Relaxed structures: HgZnSeTe

One point defect at a time was put into HgZnSeTe: Zn vacancy (next to 2 Se and 2 Te); Se vacancy (next to 2 Hg and 2 Zn). The perfect cell has 32 atoms. Its lattice was held, and the atoms relaxed.

A neutral Zn vacancy (next to 2 Se and 2 Te) in HgZnSeTe (P1), 32-atom cell, relaxed in r2SCAN:
31
Lattice="7.156 -6.5122 0.0376 5.8944 2.1716 7.4417 -8.4206 -2.1731 7.3678" pbc="T T T"
Te 5.945 -6.401 2.115
Zn 1.355 -4.336 2.606
Zn 1.369 0.008 2.64
Te 1.909 -6.506 4.073
Te 9.056 -4.343 4.143
Te 1.872 -2.172 4.076
Hg 4.736 -6.548 4.603
Hg 4.697 -2.116 4.571
Se -2.007 -2.195 6.148
Se 5.115 -4.336 6.152
Se 5.131 0.017 6.177
Se -2.06 -6.527 6.365
Hg 0.561 -6.542 6.546
Hg 0.645 -2.163 6.632
Hg 7.737 -4.158 6.679
Se -5.715 -2.189 7.94
Se 1.424 -4.366 7.992
Se 1.421 0.041 7.98
Se 8.693 -2.178 8.111
Zn 3.881 -4.346 8.278
Zn -3.262 -2.233 8.282
Zn 3.877 0.059 8.308
Te -2.477 -4.465 9.48
Te 4.67 -6.529 9.617
Te 4.625 -2.164 9.631
Zn 0.097 -4.344 10.08
Zn 0.146 -0.011 10.072
Te 0.608 -2.183 11.528
Hg 3.422 -6.354 12.142
Hg 3.395 -2.325 12.174
Hg -0.673 -2.317 14.114

A neutral Zn vacancy (next to 2 Se and 2 Te) in HgZnSeTe (P1), 32-atom cell, relaxed in PBEsol:
31
Lattice="7.1104 -6.4551 0.036 5.8558 2.153 7.3865 -8.3687 -2.1546 7.3157" pbc="T T T"
Te 5.887 -6.292 2.073
Zn 1.354 -4.297 2.572
Zn 1.339 0.012 2.614
Te 1.889 -6.446 4.048
Te 1.86 -2.149 4.039
Te 9.001 -4.304 4.112
Hg 4.659 -2.111 4.53
Hg 4.688 -6.474 4.561
Se 5.098 -4.294 6.106
Se -1.993 -2.167 6.094
Se 5.114 0.003 6.128
Se -2.062 -6.471 6.355
Hg 0.549 -6.477 6.507
Hg 7.704 -4.137 6.635
Hg 0.638 -2.145 6.574
Se 1.411 -4.326 7.928
Se -5.683 -2.168 7.876
Se 1.414 0.039 7.917
Se 8.676 -2.16 8.047
Zn 3.86 -4.307 8.224
Zn -3.237 -2.221 8.23
Zn 3.864 0.069 8.255
Te -2.481 -4.476 9.381
Te 4.634 -6.475 9.563
Te 4.598 -2.14 9.573
Zn 0.073 -4.309 9.999
Zn 0.14 -0.012 10
Te 0.603 -2.171 11.444
Hg 3.391 -6.315 12.08
Hg 3.364 -2.299 12.1
Hg -0.653 -2.289 14.01

A neutral Se vacancy (next to 2 Hg and 2 Zn) in HgZnSeTe (P1), 32-atom cell, relaxed in r2SCAN:
31
Lattice="7.156 -6.5122 0.0376 5.8944 2.1716 7.4417 -8.4206 -2.1731 7.3678" pbc="T T T"
Te 5.934 -6.556 2.178
Zn 1.417 0.019 2.601
Zn 0.954 -4.339 3.124
Te 1.932 -6.548 4.025
Te 8.94 -4.341 4.15
Te 1.907 -2.144 4.072
Hg 4.722 -6.377 4.727
Hg 4.679 -2.23 4.779
Se -2.007 -2.143 6.118
Se 5.238 -0.022 6.203
Se 5.283 -4.327 6.272
Hg 0.663 -6.694 6.56
Hg 0.641 -2.027 6.634
Hg 7.989 -3.493 6.98
Hg 7.926 -0.734 6.957
Se 1.377 -4.364 7.885
Se -5.762 -2.422 7.864
Se 1.371 0.264 7.876
Zn 3.808 -4.393 8.22
Zn -3.326 -2.182 8.193
Zn 3.794 0.028 8.159
Zn -2.622 -6.498 8.262
Te 4.495 -2.162 9.544
Te 4.621 -6.534 9.558
Te -2.478 -4.305 9.582
Zn 0.202 -4.349 10.037
Zn 0.102 -0.033 9.958
Te 0.48 -2.169 11.502
Hg 3.255 -6.689 12.022
Hg 3.189 -2.09 12.081
Se 3.92 -4.367 13.432

A neutral Se vacancy (next to 2 Hg and 2 Zn) in HgZnSeTe (P1), 32-atom cell, relaxed in PBEsol:
31
Lattice="7.1104 -6.4551 0.036 5.8558 2.153 7.3865 -8.3687 -2.1546 7.3157" pbc="T T T"
Te 5.901 -6.507 2.174
Zn 1.413 0.026 2.582
Zn 0.976 -4.3 3.038
Te 1.915 -6.494 3.997
Te 1.899 -2.123 4.039
Te 8.88 -4.303 4.143
Hg 4.668 -6.339 4.692
Hg 4.636 -2.21 4.745
Se -1.991 -2.126 6.078
Se 5.256 -4.294 6.22
Se 5.207 -0.019 6.153
Hg 0.662 -6.615 6.522
Hg 0.638 -2.016 6.575
Hg 7.912 -3.479 6.921
Hg 7.852 -0.718 6.883
Se 1.365 -4.322 7.831
Se -5.734 -2.404 7.796
Se 1.352 0.269 7.807
Zn -3.314 -2.167 8.141
Zn 3.763 0.033 8.1
Zn -2.617 -6.443 8.21
Zn 3.788 -4.358 8.159
Te 4.591 -6.481 9.497
Te -2.456 -4.26 9.528
Te 4.458 -2.142 9.47
Zn 0.103 -0.039 9.889
Zn 0.199 -4.314 9.976
Te 0.483 -2.153 11.438
Hg 3.237 -6.606 11.946
Hg 3.188 -2.077 11.993
Se 3.904 -4.327 13.33
